Relaxed structures: ZrTa4C5

Films of ZrTa4C5 with (010) faces were cut to different thicknesses. Each has the bulk's composition, and bare surfaces. The in-plane lattice was held at the bulk's, and all atoms relaxed.

The (010) surface of ZrTa4C5 (Immm), 4.5 Å film, relaxed in PBE (VASP):
20
Lattice="15.9771 0 0 0 3.1931 0 0 0 15.2618" pbc="T T F"
C 6.285 0 6.383
C 9.692 0 6.383
Zr 7.989 1.597 6.351
C 3.137 0 6.524
C 12.84 0 6.524
C 0 0 6.628
Ta 4.713 1.597 6.587
Ta 11.264 1.597 6.587
Ta 1.569 1.597 6.745
Ta 14.408 1.597 6.745
Ta 6.419 0 8.517
Ta 9.558 0 8.517
C 7.989 1.597 8.634
Ta 3.275 0 8.675
Ta 12.702 0 8.675
C 4.851 1.597 8.738
C 11.126 1.597 8.738
Zr 0 0 8.911
C 1.704 1.597 8.879
C 14.273 1.597 8.879

The (010) surface of ZrTa4C5 (Immm), 6.8 Å film, relaxed in PBE (VASP):
30
Lattice="15.9771 0 0 0 3.1931 0 0 0 17.5237" pbc="T T F"
C 0 0 6.405
C 3.171 0 6.448
C 12.806 0 6.448
C 6.296 0 6.464
C 9.681 0 6.464
Zr 7.989 1.597 6.515
Ta 1.602 1.597 6.656
Ta 4.751 1.597 6.682
Ta 11.226 1.597 6.682
Ta 14.375 1.597 6.656
Zr 0 0 8.762
Ta 3.202 0 8.762
Ta 6.426 0 8.762
Ta 9.551 0 8.762
Ta 12.775 0 8.762
C 1.649 1.597 8.762
C 4.799 1.597 8.762
C 7.989 1.597 8.762
C 11.178 1.597 8.762
C 14.328 1.597 8.762
Ta 4.751 1.597 10.841
Ta 11.226 1.597 10.841
Ta 1.602 1.597 10.868
Ta 14.375 1.597 10.868
Zr 7.989 1.597 11.008
C 0 0 11.118
C 3.171 0 11.076
C 6.296 0 11.06
C 9.681 0 11.06
C 12.806 0 11.076

The (010) surface of ZrTa4C5 (Immm), 9.0 Å film, relaxed in PBE (VASP):
40
Lattice="15.9771 0 0 0 3.1931 0 0 0 19.7855" pbc="T T F"
C 6.283 0 6.449
C 9.694 0 6.449
C 0 0 6.457
C 3.159 0 6.489
C 12.818 0 6.489
Zr 7.989 1.597 6.462
Ta 1.593 1.597 6.68
Ta 4.737 1.597 6.671
Ta 11.24 1.597 6.671
Ta 14.385 1.597 6.68
C 7.989 1.597 8.647
C 4.794 1.597 8.722
C 11.183 1.597 8.722
Ta 6.406 0 8.775
Ta 9.571 0 8.775
C 1.649 1.597 8.761
C 14.328 1.597 8.761
Zr 0 0 8.852
Ta 3.208 0 8.858
Ta 12.77 0 8.858
Ta 4.781 1.597 10.927
Zr 7.989 1.597 10.934
Ta 11.196 1.597 10.927
C 6.339 0 11.024
C 9.638 0 11.024
Ta 1.582 1.597 11.01
Ta 14.395 1.597 11.01
C 0 0 11.138
C 3.194 0 11.063
C 12.783 0 11.063
Ta 3.252 0 13.115
Ta 6.396 0 13.105
Ta 9.581 0 13.105
Ta 12.726 0 13.115
Zr 0 0 13.324
C 1.706 1.597 13.337
C 4.83 1.597 13.296
C 7.989 1.597 13.329
C 11.148 1.597 13.296
C 14.271 1.597 13.337
